Crystal record: K4H3Br (Pmmm)

This crystal was built from Cs4H3Br (Pmmm) by replacing Cs by K.

Our DFT code relaxed the cell in r2SCAN, with our DFT code's soft PAW datasets, plane waves to 500 eV, Gaussian smearing of 0.02 eV. That geometry also served for the hybrid HSE06 (VASP) and the hybrid HISS+SOC (our DFT code). A copy was also relaxed with PBEsol (VASP).

Computing times, on virtual CPUs of a shared AMD EPYC server
Method | k-points | One run
r2SCAN (our DFT code) | 6×4×3 | 29 s on 1 CPU
PBEsol (VASP) | 6×4×3 | not given
HISS+SOC (our DFT code) | 4×2×2 | 2 min on 2 CPUs
HSE06 (VASP) | 4×2×2 | not given
One run is the wall time to compute the 8-atom cell from scratch, at fixed geometry with those k-points, plus any analysis of its bands, orbitals and charges, which differs between methods.

A machine-learned potential finds that this structure, once disturbed, distorts and gains at least 14 meV per atom. The formation energy's elemental references include the Br2 molecule. HISS is a doubly range-separated hybrid on PBE, with exact exchange only at middle range.

The crystal is orthorhombic (Pmmm). Its primitive cell in POSCAR format:
K4H3Br
1.0
4.1747 0 0
0 6.162 0
0 0 8.4862
H Br K
3 1 4
Direct
0 0.5 0
0.5 0 0.2357
0.5 0 0.7643
0 0.5 0.5
0 0 0
0 0 0.5
0.5 0.5 0.2166
0.5 0.5 0.7834

Property | Method and value
Band gap (eV) | r2SCAN gives 3.97, HSE06 gives 4.54, PBEsol gives 3.36, HISS+SOC gives 4.94
Formation energy (eV/atom) | r2SCAN gives −0.696, PBEsol gives −0.587
Volume per atom (Å³) | r2SCAN gives 27.29, PBEsol gives 26.51
Bulk modulus (GPa) | PBEsol gives 15
Harmonic-mean electron mass (m_e) | r2SCAN gives 0.526, PBEsol gives 0.503
Long-wavelength refractive index | r2SCAN gives 1.59, PBEsol gives 1.66
Shear modulus (GPa) | PBEsol gives 9
Debye temperature from elasticity (K) | PBEsol gives 249

In r2SCAN the gap is indirect; the valence edge is mainly H s; the conduction edge is mainly K s.

At 0 K, r2SCAN finds a vibration that is very soft or unstable, though vdW-DF3-opt2 in the program Quantum ESPRESSO finds no imaginary vibration at the zone centre.